Computed properties of Hf2ZrTaSe8 (C2/m)

The starting structure is that of HfSe2 (P-3m1), with 1/4 of the Hf replaced by Zr and 1/4 of the Hf replaced by Ta in one ordered arrangement.

PBE+D3(BJ): plane-wave DFT (GPAW), gave the structure

Computing times, on virtual CPUs of a shared server
Method | k-points | One run
PBE+D3(BJ) (GPAW) | 9×9×9 | 48 min on 8 CPUs
One run is the wall time to compute the 12-atom cell from scratch, at fixed geometry with those k-points, plus any analysis of its bands, orbitals and charges, which differs between methods.

The density of states is a broadened average over interpolated bands, and can be 20% or more from the value at the Fermi level itself.

Monoclinic, C2/m (No. 12), with a = 13.700 Å, b = 3.638 Å, c = 12.631 Å, β = 117.5°
Se 4i (0.1318, 0, 0.4876), 4i (0.6337, 0, 0.2367), 4i (0.3670, 0, 0.2723), 4i (0.8659, 0, 0.0192)
Zr 2b (0, 1/2, 0)
Hf 4i (0.0001, 0, 0.7478)
Ta 2d (0, 1/2, 1/2)

Formation energy (eV/atom): PBE+D3(BJ) gives −1.186
Volume per atom (Å³): PBE+D3(BJ) gives 23.26
Density of states within 0.4 eV of E_F (states/eV per atom): PBE+D3(BJ) gives 0.28

It has no band gap in PBE+D3(BJ), and the states at the Fermi level are mainly Ta d, Hf d and Se p.